Relaxed structures: Ba2IrZnN

A uniaxial stress strained Ba2IrZnN along [110]. Positive strain is tensile. Indices refer to the conventional cell of the ordered crystal (P4/mmm). The atoms and the rest of the lattice relaxed, so that the only stress is the imposed one.

Ba2IrZnN (P4/mmm), relaxed in N12 (VASP):
{"group": "P4/mmm", "cell": {"a": 5.743, "c": 3.758}, "sites": [["Ba", "2e", 0, 0.5, 0.5], ["Ir", "1a", 0, 0, 0], ["N", "1b", 0, 0, 0.5], ["Zn", "1c", 0.5, 0.5, 0]]}

Ba2IrZnN (P4/mmm), relaxed in AM05 (VASP):
{"group": "P4/mmm", "cell": {"a": 5.715, "c": 3.764}, "sites": [["Ba", "2e", 0, 0.5, 0.5], ["Ir", "1a", 0, 0, 0], ["N", "1b", 0, 0, 0.5], ["Zn", "1c", 0.5, 0.5, 0]]}

Ba2IrZnN (P4/mmm), relaxed in r2SCAN+SOC (our DFT code):
{"group": "P4/mmm", "cell": {"a": 5.803, "c": 3.77}, "sites": [["Ba", "2e", 0, 0.5, 0.5], ["Ir", "1a", 0, 0, 0], ["N", "1b", 0, 0, 0.5], ["Zn", "1c", 0.5, 0.5, 0]]}

Ba2IrZnN (P4/mmm), relaxed in HSE06 (our DFT code):
{"group": "P4/mmm", "cell": {"a": 5.811, "c": 3.755}, "sites": [["Ba", "2e", 0, 0.5, 0.5], ["Ir", "1a", 0, 0, 0], ["N", "1b", 0, 0, 0.5], ["Zn", "1c", 0.5, 0.5, 0]]}

Ba2IrZnN (P4/mmm), relaxed in rev-vdW-DF2 (CP2K):
{"group": "P4/mmm", "cell": {"a": 5.828, "c": 3.787}, "sites": [["Ba", "2e", 0, 0.5, 0.5], ["Ir", "1a", 0, 0, 0], ["N", "1b", 0, 0, 0.5], ["Zn", "1c", 0.5, 0.5, 0]]}

Ba2IrZnN (P4/mmm), -2% uniaxial strain along [110], relaxed in r2SCAN (our DFT code):
{"group": "Cmmm", "cell": {"a": 8.047, "b": 8.323, "c": 3.771}, "sites": [["Ba", "4f", 0.25, 0.25, 0.5], ["Ir", "2a", 0, 0, 0], ["N", "2d", 0, 0, 0.5], ["Zn", "2b", 0, 0.5, 0]]}

Ba2IrZnN (P4/mmm), -2% uniaxial strain along [110], relaxed in PBEsol (our DFT code):
{"group": "Cmmm", "cell": {"a": 7.898, "b": 8.181, "c": 3.755}, "sites": [["Ba", "4f", 0.25, 0.25, 0.5], ["Ir", "2a", 0, 0, 0], ["N", "2d", 0, 0, 0.5], ["Zn", "2b", 0, 0.5, 0]]}

Ba2IrZnN (P4/mmm), -2% uniaxial strain along [110], relaxed in N12 (VASP):
{"group": "Cmmm", "cell": {"a": 7.959, "b": 8.253, "c": 3.759}, "sites": [["Ba", "4f", 0.25, 0.25, 0.5], ["Ir", "2a", 0, 0, 0], ["N", "2d", 0, 0, 0.5], ["Zn", "2b", 0, 0.5, 0]]}

Ba2IrZnN (P4/mmm), -2% uniaxial strain along [110], relaxed in r2SCAN+SOC (our DFT code):
{"group": "Cmmm", "cell": {"a": 8.043, "b": 8.311, "c": 3.772}, "sites": [["Ba", "4f", 0.25, 0.25, 0.5], ["Ir", "2a", 0, 0, 0], ["N", "2d", 0, 0, 0.5], ["Zn", "2b", 0, 0.5, 0]]}

Ba2IrZnN (P4/mmm), -2% uniaxial strain along [110], relaxed in HSE06 (our DFT code):
{"group": "Cmmm", "cell": {"a": 8.054, "b": 8.322, "c": 3.757}, "sites": [["Ba", "4f", 0.25, 0.25, 0.5], ["Ir", "2a", 0, 0, 0], ["N", "2d", 0, 0, 0.5], ["Zn", "2b", 0, 0.5, 0]]}

Ba2IrZnN (P4/mmm), -2% uniaxial strain along [110], relaxed in HISS (our DFT code):
{"group": "Cmmm", "cell": {"a": 8.074, "b": 8.346, "c": 3.735}, "sites": [["Ba", "4f", 0.25, 0.25, 0.5], ["Ir", "2a", 0, 0, 0], ["N", "2d", 0, 0, 0.5], ["Zn", "2b", 0, 0.5, 0]]}

Ba2IrZnN (P4/mmm), -2% uniaxial strain along [110], relaxed in rev-vdW-DF2 (CP2K):
{"group": "Cmmm", "cell": {"a": 8.077, "b": 8.361, "c": 3.789}, "sites": [["Ba", "4f", 0.25, 0.25, 0.5], ["Ir", "2a", 0, 0, 0], ["N", "2d", 0, 0, 0.5], ["Zn", "2b", 0, 0.5, 0]]}

Ba2IrZnN (P4/mmm), -1% uniaxial strain along [110], relaxed in r2SCAN (our DFT code):
{"group": "Cmmm", "cell": {"a": 8.129, "b": 8.267, "c": 3.77}, "sites": [["Ba", "4f", 0.25, 0.25, 0.5], ["Ir", "2a", 0, 0, 0], ["N", "2d", 0, 0, 0.5], ["Zn", "2b", 0, 0.5, 0]]}

Ba2IrZnN (P4/mmm), -1% uniaxial strain along [110], relaxed in PBEsol (our DFT code):
{"group": "Cmmm", "cell": {"a": 7.978, "b": 8.12, "c": 3.754}, "sites": [["Ba", "4f", 0.25, 0.25, 0.5], ["Ir", "2a", 0, 0, 0], ["N", "2d", 0, 0, 0.5], ["Zn", "2b", 0, 0.5, 0]]}

Ba2IrZnN (P4/mmm), -1% uniaxial strain along [110], relaxed in N12 (VASP):
{"group": "Cmmm", "cell": {"a": 8.04, "b": 8.188, "c": 3.759}, "sites": [["Ba", "4f", 0.25, 0.25, 0.5], ["Ir", "2a", 0, 0, 0], ["N", "2d", 0, 0, 0.5], ["Zn", "2b", 0, 0.5, 0]]}

Ba2IrZnN (P4/mmm), -1% uniaxial strain along [110], relaxed in r2SCAN+SOC (our DFT code):
{"group": "Cmmm", "cell": {"a": 8.125, "b": 8.258, "c": 3.771}, "sites": [["Ba", "4f", 0.25, 0.25, 0.5], ["Ir", "2a", 0, 0, 0], ["N", "2d", 0, 0, 0.5], ["Zn", "2b", 0, 0.5, 0]]}

Ba2IrZnN (P4/mmm), -1% uniaxial strain along [110], relaxed in HSE06 (our DFT code):
{"group": "Cmmm", "cell": {"a": 8.136, "b": 8.27, "c": 3.756}, "sites": [["Ba", "4f", 0.25, 0.25, 0.5], ["Ir", "2a", 0, 0, 0], ["N", "2d", 0, 0, 0.5], ["Zn", "2b", 0, 0.5, 0]]}

Ba2IrZnN (P4/mmm), -1% uniaxial strain along [110], relaxed in HISS (our DFT code):
{"group": "Cmmm", "cell": {"a": 8.156, "b": 8.294, "c": 3.734}, "sites": [["Ba", "4f", 0.25, 0.25, 0.5], ["Ir", "2a", 0, 0, 0], ["N", "2d", 0, 0, 0.5], ["Zn", "2b", 0, 0.5, 0]]}

Ba2IrZnN (P4/mmm), -1% uniaxial strain along [110], relaxed in rev-vdW-DF2 (CP2K):
{"group": "Cmmm", "cell": {"a": 8.159, "b": 8.301, "c": 3.788}, "sites": [["Ba", "4f", 0.25, 0.25, 0.5], ["Ir", "2a", 0, 0, 0], ["N", "2d", 0, 0, 0.5], ["Zn", "2b", 0, 0.5, 0]]}

Ba2IrZnN (P4/mmm), +1% uniaxial strain along [110], relaxed in r2SCAN (our DFT code):
{"group": "Cmmm", "cell": {"a": 8.156, "b": 8.293, "c": 3.768}, "sites": [["Ba", "4f", 0.25, 0.25, 0.5], ["Ir", "2a", 0, 0, 0], ["N", "2d", 0, 0, 0.5], ["Zn", "2b", 0, 0.5, 0]]}

Ba2IrZnN (P4/mmm), +1% uniaxial strain along [110], relaxed in PBEsol (our DFT code):
{"group": "Cmmm", "cell": {"a": 7.998, "b": 8.139, "c": 3.752}, "sites": [["Ba", "4f", 0.25, 0.25, 0.5], ["Ir", "2a", 0, 0, 0], ["N", "2d", 0, 0, 0.5], ["Zn", "2b", 0, 0.5, 0]]}

Ba2IrZnN (P4/mmm), +1% uniaxial strain along [110], relaxed in N12 (VASP):
{"group": "Cmmm", "cell": {"a": 8.055, "b": 8.202, "c": 3.757}, "sites": [["Ba", "4f", 0.25, 0.25, 0.5], ["Ir", "2a", 0, 0, 0], ["N", "2d", 0, 0, 0.5], ["Zn", "2b", 0, 0.5, 0]]}

Ba2IrZnN (P4/mmm), +1% uniaxial strain along [110], relaxed in r2SCAN+SOC (our DFT code):
{"group": "Cmmm", "cell": {"a": 8.156, "b": 8.289, "c": 3.768}, "sites": [["Ba", "4f", 0.25, 0.25, 0.5], ["Ir", "2a", 0, 0, 0], ["N", "2d", 0, 0, 0.5], ["Zn", "2b", 0, 0.5, 0]]}

Ba2IrZnN (P4/mmm), +1% uniaxial strain along [110], relaxed in HSE06 (our DFT code):
{"group": "Cmmm", "cell": {"a": 8.168, "b": 8.3, "c": 3.753}, "sites": [["Ba", "4f", 0.25, 0.25, 0.5], ["Ir", "2a", 0, 0, 0], ["N", "2d", 0, 0, 0.5], ["Zn", "2b", 0, 0.5, 0]]}

Ba2IrZnN (P4/mmm), +1% uniaxial strain along [110], relaxed in HISS (our DFT code):
{"group": "Cmmm", "cell": {"a": 8.187, "b": 8.321, "c": 3.731}, "sites": [["Ba", "4f", 0.25, 0.25, 0.5], ["Ir", "2a", 0, 0, 0], ["N", "2d", 0, 0, 0.5], ["Zn", "2b", 0, 0.5, 0]]}

Ba2IrZnN (P4/mmm), +1% uniaxial strain along [110], relaxed in rev-vdW-DF2 (CP2K):
{"group": "Cmmm", "cell": {"a": 8.182, "b": 8.324, "c": 3.786}, "sites": [["Ba", "4f", 0.25, 0.25, 0.5], ["Ir", "2a", 0, 0, 0], ["N", "2d", 0, 0, 0.5], ["Zn", "2b", 0, 0.5, 0]]}

Ba2IrZnN (P4/mmm), +2% uniaxial strain along [110], relaxed in r2SCAN (our DFT code):
{"group": "Cmmm", "cell": {"a": 8.102, "b": 8.375, "c": 3.766}, "sites": [["Ba", "4f", 0.25, 0.25, 0.5], ["Ir", "2a", 0, 0, 0], ["N", "2d", 0, 0, 0.5], ["Zn", "2b", 0, 0.5, 0]]}

Ba2IrZnN (P4/mmm), +2% uniaxial strain along [110], relaxed in PBEsol (our DFT code):
{"group": "Cmmm", "cell": {"a": 7.938, "b": 8.22, "c": 3.752}, "sites": [["Ba", "4f", 0.25, 0.25, 0.5], ["Ir", "2a", 0, 0, 0], ["N", "2d", 0, 0, 0.5], ["Zn", "2b", 0, 0.5, 0]]}

Ba2IrZnN (P4/mmm), +2% uniaxial strain along [110], relaxed in N12 (VASP):
{"group": "Cmmm", "cell": {"a": 7.99, "b": 8.284, "c": 3.757}, "sites": [["Ba", "4f", 0.25, 0.25, 0.5], ["Ir", "2a", 0, 0, 0], ["N", "2d", 0, 0, 0.5], ["Zn", "2b", 0, 0.5, 0]]}

Ba2IrZnN (P4/mmm), +2% uniaxial strain along [110], relaxed in AM05 (VASP):
{"group": "Cmmm", "cell": {"a": 7.961, "b": 8.243, "c": 3.762}, "sites": [["Ba", "4f", 0.25, 0.25, 0.5], ["Ir", "2a", 0, 0, 0], ["N", "2d", 0, 0, 0.5], ["Zn", "2b", 0, 0.5, 0]]}

Ba2IrZnN (P4/mmm), +2% uniaxial strain along [110], relaxed in r2SCAN+SOC (our DFT code):
{"group": "Cmmm", "cell": {"a": 8.106, "b": 8.371, "c": 3.767}, "sites": [["Ba", "4f", 0.25, 0.25, 0.5], ["Ir", "2a", 0, 0, 0], ["N", "2d", 0, 0, 0.5], ["Zn", "2b", 0, 0.5, 0]]}

Ba2IrZnN (P4/mmm), +2% uniaxial strain along [110], relaxed in HSE06 (our DFT code):
{"group": "Cmmm", "cell": {"a": 8.121, "b": 8.382, "c": 3.751}, "sites": [["Ba", "4f", 0.25, 0.25, 0.5], ["Ir", "2a", 0, 0, 0], ["N", "2d", 0, 0, 0.5], ["Zn", "2b", 0, 0.5, 0]]}

Ba2IrZnN (P4/mmm), +2% uniaxial strain along [110], relaxed in HISS (our DFT code):
{"group": "Cmmm", "cell": {"a": 8.138, "b": 8.404, "c": 3.73}, "sites": [["Ba", "4f", 0.25, 0.25, 0.5], ["Ir", "2a", 0, 0, 0], ["N", "2d", 0, 0, 0.5], ["Zn", "2b", 0, 0.5, 0]]}

Ba2IrZnN (P4/mmm), +2% uniaxial strain along [110], relaxed in rev-vdW-DF2 (CP2K):
{"group": "Cmmm", "cell": {"a": 8.123, "b": 8.406, "c": 3.785}, "sites": [["Ba", "4f", 0.25, 0.25, 0.5], ["Ir", "2a", 0, 0, 0], ["N", "2d", 0, 0, 0.5], ["Zn", "2b", 0, 0.5, 0]]}

Ba2IrZnN (P4/mmm), +2% uniaxial strain along [110], other dimensions held, relaxed in r2SCAN (our DFT code):
{"group": "Cmmm", "cell": {"a": 8.211, "b": 8.375, "c": 3.769}, "sites": [["Ba", "4f", 0.25, 0.25, 0.5], ["Ir", "2a", 0, 0, 0], ["N", "2d", 0, 0, 0.5], ["Zn", "2b", 0, 0.5, 0]]}

Ba2IrZnN (P4/mmm), +2% uniaxial strain along [110], other dimensions held, relaxed in PBEsol (our DFT code):
{"group": "Cmmm", "cell": {"a": 8.059, "b": 8.22, "c": 3.753}, "sites": [["Ba", "4f", 0.25, 0.25, 0.5], ["Ir", "2a", 0, 0, 0], ["N", "2d", 0, 0, 0.5], ["Zn", "2b", 0, 0.5, 0]]}

Ba2IrZnN (P4/mmm), +2% uniaxial strain along [110], other dimensions held, relaxed in N12 (VASP):
{"group": "Cmmm", "cell": {"a": 8.121, "b": 8.284, "c": 3.758}, "sites": [["Ba", "4f", 0.25, 0.25, 0.5], ["Ir", "2a", 0, 0, 0], ["N", "2d", 0, 0, 0.5], ["Zn", "2b", 0, 0.5, 0]]}

Ba2IrZnN (P4/mmm), +2% uniaxial strain along [110], other dimensions held, relaxed in r2SCAN+SOC (our DFT code):
{"group": "Cmmm", "cell": {"a": 8.207, "b": 8.371, "c": 3.77}, "sites": [["Ba", "4f", 0.25, 0.25, 0.5], ["Ir", "2a", 0, 0, 0], ["N", "2d", 0, 0, 0.5], ["Zn", "2b", 0, 0.5, 0]]}

Ba2IrZnN (P4/mmm), +2% uniaxial strain along [110], other dimensions held, relaxed in HSE06 (our DFT code):
{"group": "Cmmm", "cell": {"a": 8.218, "b": 8.382, "c": 3.755}, "sites": [["Ba", "4f", 0.25, 0.25, 0.5], ["Ir", "2a", 0, 0, 0], ["N", "2d", 0, 0, 0.5], ["Zn", "2b", 0, 0.5, 0]]}

Ba2IrZnN (P4/mmm), +2% uniaxial strain along [110], other dimensions held, relaxed in HISS (our DFT code):
{"group": "Cmmm", "cell": {"a": 8.239, "b": 8.404, "c": 3.733}, "sites": [["Ba", "4f", 0.25, 0.25, 0.5], ["Ir", "2a", 0, 0, 0], ["N", "2d", 0, 0, 0.5], ["Zn", "2b", 0, 0.5, 0]]}

Ba2IrZnN (P4/mmm), +2% uniaxial strain along [110], other dimensions held, relaxed in rev-vdW-DF2 (CP2K):
{"group": "Cmmm", "cell": {"a": 8.242, "b": 8.406, "c": 3.787}, "sites": [["Ba", "4f", 0.25, 0.25, 0.5], ["Ir", "2a", 0, 0, 0], ["N", "2d", 0, 0, 0.5], ["Zn", "2b", 0, 0.5, 0]]}
